Relaxed structures: Ti4CoCu8Al3

In Ti4CoCu8Al3 at 8 GPa, every Cu atom was replaced by Ni, Ag, Ir or Au. Each began in the structure of Ti4CoCu8Al3, and the atoms and the lattice relaxed at 8 GPa within its symmetry.

Ti4CoNi8Al3 (P4/mmm), at 8 GPa, spin-polarized, relaxed in r2SCAN:
{"group": "P4/mmm", "cell": {"a": 2.693, "c": 26.147}, "sites": [["Al", "1b", 0, 0, 0.5], ["Al", "2g", 0, 0, 0.2497], ["Co", "1a", 0, 0, 0], ["Ni", "2h", 0.5, 0.5, 0.0573], ["Ni", "2h", 0.5, 0.5, 0.1924], ["Ni", "2h", 0.5, 0.5, 0.307], ["Ni", "2h", 0.5, 0.5, 0.4428], ["Ti", "2g", 0, 0, 0.1242], ["Ti", "2g", 0, 0, 0.3748]]}

Ti4CoNi8Al3 (P4/mmm), at 8 GPa, spin-polarized, relaxed in PBEsol:
{"group": "P4/mmm", "cell": {"a": 2.699, "c": 25.647}, "sites": [["Al", "1b", 0, 0, 0.5], ["Al", "2g", 0, 0, 0.2484], ["Co", "1a", 0, 0, 0], ["Ni", "2h", 0.5, 0.5, 0.0562], ["Ni", "2h", 0.5, 0.5, 0.1899], ["Ni", "2h", 0.5, 0.5, 0.3066], ["Ni", "2h", 0.5, 0.5, 0.4416], ["Ti", "2g", 0, 0, 0.1224], ["Ti", "2g", 0, 0, 0.3741]]}

Ti4CoNi8Al3 (P4/mmm), at 8 GPa, spin-polarized, relaxed in HSEsol (doubtful):
{"group": "P4/mmm", "cell": {"a": 2.69, "c": 25.841}, "sites": [["Al", "1b", 0, 0, 0.5], ["Al", "2g", 0, 0, 0.2499], ["Co", "1a", 0, 0, 0], ["Ni", "2h", 0.5, 0.5, 0.057], ["Ni", "2h", 0.5, 0.5, 0.193], ["Ni", "2h", 0.5, 0.5, 0.3072], ["Ni", "2h", 0.5, 0.5, 0.443], ["Ti", "2g", 0, 0, 0.1244], ["Ti", "2g", 0, 0, 0.3751]]}

Ti4CoNi8Al3 (P4/mmm), at 8 GPa, spin-polarized, relaxed in HSE06 (doubtful):
{"group": "P4/mmm", "cell": {"a": 2.748, "c": 25.581}, "sites": [["Al", "1b", 0, 0, 0.5], ["Al", "2g", 0, 0, 0.2499], ["Co", "1a", 0, 0, 0], ["Ni", "2h", 0.5, 0.5, 0.0572], ["Ni", "2h", 0.5, 0.5, 0.1926], ["Ni", "2h", 0.5, 0.5, 0.3075], ["Ni", "2h", 0.5, 0.5, 0.4426], ["Ti", "2g", 0, 0, 0.1249], ["Ti", "2g", 0, 0, 0.3751]]}

Ti4CoAg8Al3 (P4/mmm), at 8 GPa, spin-polarized, relaxed in r2SCAN:
{"group": "P4/mmm", "cell": {"a": 2.913, "c": 29.194}, "sites": [["Ag", "2h", 0.5, 0.5, 0.0573], ["Ag", "2h", 0.5, 0.5, 0.1908], ["Ag", "2h", 0.5, 0.5, 0.3076], ["Ag", "2h", 0.5, 0.5, 0.4415], ["Al", "1b", 0, 0, 0.5], ["Al", "2g", 0, 0, 0.2492], ["Co", "1a", 0, 0, 0], ["Ti", "2g", 0, 0, 0.1237], ["Ti", "2g", 0, 0, 0.3745]]}

Ti4CoAg8Al3 (P4/mmm), at 8 GPa, spin-polarized, relaxed in PBEsol (doubtful):
{"group": "P4/mmm", "cell": {"a": 2.91, "c": 28.444}, "sites": [["Ag", "2h", 0.5, 0.5, 0.0556], ["Ag", "2h", 0.5, 0.5, 0.1879], ["Ag", "2h", 0.5, 0.5, 0.3067], ["Ag", "2h", 0.5, 0.5, 0.4406], ["Al", "1b", 0, 0, 0.5], ["Al", "2g", 0, 0, 0.2472], ["Co", "1a", 0, 0, 0], ["Ti", "2g", 0, 0, 0.121], ["Ti", "2g", 0, 0, 0.3735]]}

Ti4CoAg8Al3 (P4/mmm), at 8 GPa, spin-polarized, relaxed in HSEsol:
{"group": "P4/mmm", "cell": {"a": 2.881, "c": 29.352}, "sites": [["Ag", "2h", 0.5, 0.5, 0.0581], ["Ag", "2h", 0.5, 0.5, 0.1907], ["Ag", "2h", 0.5, 0.5, 0.308], ["Ag", "2h", 0.5, 0.5, 0.4412], ["Al", "1b", 0, 0, 0.5], ["Al", "2g", 0, 0, 0.2493], ["Co", "1a", 0, 0, 0], ["Ti", "2g", 0, 0, 0.124], ["Ti", "2g", 0, 0, 0.3746]]}

Ti4CoAg8Al3 (P4/mmm), at 8 GPa, spin-polarized, relaxed in HSE06:
{"group": "P4/mmm", "cell": {"a": 2.905, "c": 29.73}, "sites": [["Ag", "2h", 0.5, 0.5, 0.0586], ["Ag", "2h", 0.5, 0.5, 0.1915], ["Ag", "2h", 0.5, 0.5, 0.3083], ["Ag", "2h", 0.5, 0.5, 0.4414], ["Al", "1b", 0, 0, 0.5], ["Al", "2g", 0, 0, 0.2499], ["Co", "1a", 0, 0, 0], ["Ti", "2g", 0, 0, 0.1247], ["Ti", "2g", 0, 0, 0.3749]]}

Ti4CoIr8Al3 (P4/mmm), at 8 GPa, spin-polarized, relaxed in r2SCAN:
{"group": "P4/mmm", "cell": {"a": 2.897, "c": 26.151}, "sites": [["Al", "1b", 0, 0, 0.5], ["Al", "2g", 0, 0, 0.249], ["Co", "1a", 0, 0, 0], ["Ir", "2h", 0.5, 0.5, 0.0619], ["Ir", "2h", 0.5, 0.5, 0.189], ["Ir", "2h", 0.5, 0.5, 0.3083], ["Ir", "2h", 0.5, 0.5, 0.4403], ["Ti", "2g", 0, 0, 0.1239], ["Ti", "2g", 0, 0, 0.3744]]}

Ti4CoIr8Al3 (P4/mmm), at 8 GPa, spin-polarized, relaxed in PBEsol:
{"group": "P4/mmm", "cell": {"a": 2.868, "c": 26.279}, "sites": [["Al", "1b", 0, 0, 0.5], ["Al", "2g", 0, 0, 0.2494], ["Co", "1a", 0, 0, 0], ["Ir", "2h", 0.5, 0.5, 0.0592], ["Ir", "2h", 0.5, 0.5, 0.1893], ["Ir", "2h", 0.5, 0.5, 0.3094], ["Ir", "2h", 0.5, 0.5, 0.4401], ["Ti", "2g", 0, 0, 0.1241], ["Ti", "2g", 0, 0, 0.3747]]}

Ti4CoIr8Al3 (P4/mmm), at 8 GPa, spin-polarized, relaxed in HSEsol:
{"group": "P4/mmm", "cell": {"a": 2.885, "c": 25.794}, "sites": [["Al", "1b", 0, 0, 0.5], ["Al", "2g", 0, 0, 0.2475], ["Co", "1a", 0, 0, 0], ["Ir", "2h", 0.5, 0.5, 0.0624], ["Ir", "2h", 0.5, 0.5, 0.1871], ["Ir", "2h", 0.5, 0.5, 0.3069], ["Ir", "2h", 0.5, 0.5, 0.4398], ["Ti", "2g", 0, 0, 0.1225], ["Ti", "2g", 0, 0, 0.3736]]}

Ti4CoIr8Al3 (P4/mmm), at 8 GPa, spin-polarized, relaxed in HSE06:
{"group": "P4/mmm", "cell": {"a": 2.903, "c": 25.961}, "sites": [["Al", "1b", 0, 0, 0.5], ["Al", "2g", 0, 0, 0.2478], ["Co", "1a", 0, 0, 0], ["Ir", "2h", 0.5, 0.5, 0.0632], ["Ir", "2h", 0.5, 0.5, 0.1875], ["Ir", "2h", 0.5, 0.5, 0.3069], ["Ir", "2h", 0.5, 0.5, 0.44], ["Ti", "2g", 0, 0, 0.123], ["Ti", "2g", 0, 0, 0.3738]]}

Ti4CoAu8Al3 (P4/mmm), at 8 GPa, spin-polarized, relaxed in PBEsol:
{"group": "P4/mmm", "cell": {"a": 3.013, "c": 26.802}, "sites": [["Al", "1b", 0, 0, 0.5], ["Al", "2g", 0, 0, 0.2457], ["Au", "2h", 0.5, 0.5, 0.0555], ["Au", "2h", 0.5, 0.5, 0.1859], ["Au", "2h", 0.5, 0.5, 0.3057], ["Au", "2h", 0.5, 0.5, 0.4399], ["Co", "1a", 0, 0, 0], ["Ti", "2g", 0, 0, 0.1183], ["Ti", "2g", 0, 0, 0.3729]]}

Ti4CoAu8Al3 (P4/mmm), at 8 GPa, spin-polarized, relaxed in HSEsol:
{"group": "P4/mmm", "cell": {"a": 2.96, "c": 27.856}, "sites": [["Al", "1b", 0, 0, 0.5], ["Al", "2g", 0, 0, 0.2492], ["Au", "2h", 0.5, 0.5, 0.0591], ["Au", "2h", 0.5, 0.5, 0.1904], ["Au", "2h", 0.5, 0.5, 0.3081], ["Au", "2h", 0.5, 0.5, 0.4409], ["Co", "1a", 0, 0, 0], ["Ti", "2g", 0, 0, 0.1236], ["Ti", "2g", 0, 0, 0.3746]]}

Ti4CoAu8Al3 (P4/mmm), at 8 GPa, spin-polarized, relaxed in HSE06:
{"group": "P4/mmm", "cell": {"a": 2.984, "c": 28.061}, "sites": [["Al", "1b", 0, 0, 0.5], ["Al", "2g", 0, 0, 0.2496], ["Au", "2h", 0.5, 0.5, 0.0596], ["Au", "2h", 0.5, 0.5, 0.191], ["Au", "2h", 0.5, 0.5, 0.3083], ["Au", "2h", 0.5, 0.5, 0.4412], ["Co", "1a", 0, 0, 0], ["Ti", "2g", 0, 0, 0.1241], ["Ti", "2g", 0, 0, 0.3748]]}
